Relaxed structures: AgCuSb

Films of AgCuSb with (100) faces were cut to different thicknesses. Each has the bulk's composition, and bare surfaces. Indices refer to the conventional cell of the ordered crystal (I4/mmm). The in-plane lattice was held at the bulk's, and all atoms relaxed.

The (100) surface of AgCuSb (I4/mmm), 4.2 Å film, relaxed in r2SCAN (VASP):
12
Lattice="12.6612 0 0 0 4.2267 0 0 0 15.085" pbc="T T F"
Sb 1.731 2.113 5.774
Sb 10.93 2.113 5.774
Cu 0 0 6.149
Ag 4.107 2.113 7.438
Ag 8.555 2.113 7.438
Cu 6.331 0 7.478
Ag 2.224 0 7.647
Ag 10.437 0 7.647
Cu 0 2.113 7.607
Cu 6.331 2.113 8.936
Sb 4.6 0 9.311
Sb 8.062 0 9.311

The (100) surface of AgCuSb (I4/mmm), 4.2 Å film, relaxed in PBEsol (VASP):
12
Lattice="12.5661 0 0 0 4.1699 0 0 0 15.085" pbc="T T F"
Sb 1.702 2.085 5.818
Sb 10.864 2.085 5.818
Cu 0 0 6.205
Cu 6.283 0 7.397
Ag 4.087 2.085 7.393
Ag 8.48 2.085 7.393
Ag 2.196 0 7.692
Ag 10.37 0 7.692
Cu 0 2.085 7.688
Cu 6.283 2.085 8.88
Sb 4.581 0 9.267
Sb 7.985 0 9.267

The (100) surface of AgCuSb (I4/mmm), 6.3 Å film, relaxed in r2SCAN (VASP):
18
Lattice="12.6612 0 0 0 4.2267 0 0 0 17.1699" pbc="T T F"
Sb 1.522 2.113 6.353
Sb 11.139 2.113 6.353
Cu 0 0 6.493
Ag 4.691 2.113 6.533
Ag 7.97 2.113 6.533
Cu 6.331 0 6.945
Ag 1.668 0 8.585
Sb 4.356 0 8.585
Sb 8.306 0 8.585
Ag 10.993 0 8.585
Cu 0 2.113 8.585
Cu 6.331 2.113 8.585
Cu 6.331 0 10.225
Ag 4.691 2.113 10.637
Ag 7.97 2.113 10.637
Cu 0 0 10.677
Sb 1.522 2.113 10.817
Sb 11.139 2.113 10.817

The (100) surface of AgCuSb (I4/mmm), 6.3 Å film, relaxed in PBEsol (VASP):
18
Lattice="12.5661 0 0 0 4.1699 0 0 0 17.1699" pbc="T T F"
Sb 1.562 2.085 6.392
Sb 11.005 2.085 6.392
Cu 0 0 6.482
Ag 4.594 2.085 6.584
Ag 7.973 2.085 6.584
Cu 6.283 0 6.95
Ag 1.63 0 8.585
Sb 4.294 0 8.585
Sb 8.272 0 8.585
Ag 10.936 0 8.585
Cu 0 2.085 8.585
Cu 6.283 2.085 8.585
Cu 6.283 0 10.22
Ag 4.594 2.085 10.586
Ag 7.973 2.085 10.586
Cu 0 0 10.688
Sb 1.562 2.085 10.778
Sb 11.005 2.085 10.778
